Crystal record: Sr3Ta2TiO9 (P-3m1)

The starting structure is a calculated one from the Alexandria database (agm004672157).

r2SCAN: meta-GGA DFT (our DFT code), gave the structure
HSE06: hybrid DFT (our DFT code), relaxed for itself
SevenNet-l3i5: machine-learned potential, relaxed for itself
PBEsol+D3(BJ)-ATM: plane-wave DFT (our DFT code), relaxed for itself

Computing times, on virtual CPUs of a shared AMD EPYC server
Method | k-points | One run
r2SCAN (our DFT code) | 6×6×4 | 39 s on 1 CPU
r2SCAN (VASP) | 6×6×4 | not given
PBEsol+D3(BJ)-ATM (our DFT code) | 6×6×4 | 17 s on 1 CPU
mBEEF (VASP) | 6×6×4 | not given
r2SCAN+D3(BJ) (our DFT code) | 6×6×4 | 22 s on 1 CPU
HSE06 (our DFT code) | 6×6×4 | 58 s on 4 CPUs
SevenNet-l3i5 | n/a | under 1 s on 1 CPU
PBEsol+DMFT (w2dynamics) | 8×8×6 | not given
One run is the wall time to compute the 15-atom cell from scratch, at fixed geometry with those k-points, plus any analysis of its bands, orbitals and charges, which differs between methods. DMFT's k-points and times are for primitive cells, which can have fewer atoms, and one run covers its bands and all the iterations of its loop.

HSE06 tends to make a metal's bands too wide and its moments too large, so a GGA is often nearer to measurement. The density of states is a broadened average over interpolated bands, and can be 20% or more from the value at the Fermi level itself.

The crystal is trigonal (P-3m1). Its primitive cell in POSCAR format:
Sr3Ta2TiO9
1.0
2.8246 4.8923 0
2.8246 -4.8923 0
0 0 -6.9252
O Ti Sr Ta
9 1 3 2
Direct
0.5 0 0
0 0.5 0
0.5 0.5 0
0.1665 0.8335 0.6664
0.8335 0.1665 0.3336
0.1665 0.3331 0.6664
0.8335 0.6669 0.3336
0.6669 0.8335 0.6664
0.3331 0.1665 0.3336
0 0 0.5
0 0 0
0.3333 0.6667 0.3397
0.6667 0.3333 0.6603
0.3333 0.6667 0.8276
0.6667 0.3333 0.1724

Property | r2SCAN | HSE06 | SevenNet-l3i5 | PBEsol+D3(BJ)-ATM
Formation energy (eV/atom) | −3.279 | −3.064 | −2.996 | −3.156
Volume per atom (Å³) | 12.76 | 12.68 | 13.12 | 12.42
Bulk modulus (GPa) | n/a | 191 | 163 | 196
Density of states within 0.4 eV of E_F (states/eV per atom) | 0.23 | 0.19 | n/a | 0.21
Shear modulus (GPa) | n/a | 98 | 72 | 100
Debye temperature from elasticity (K) | n/a | 527 | 457 | 532

It has no band gap in r2SCAN, and the states at the Fermi level are mainly Ti d and Ta d. It has none in HSE06 either. Dynamical mean-field theory (PBEsol+DMFT in w2dynamics; U = 4.6 eV and J = 0.57 eV on Ti d; a static U of 8 eV on O p) describes the paramagnet at 600 K. Such results depend on U and J, and some true Mott insulators stay metals. The paramagnet is a Fermi liquid. It has a mass enhancement of 1.2 and no large unscreened d moment.

At 0 K, PBEsol+D3(BJ)-ATM finds no imaginary vibration at the zone centre.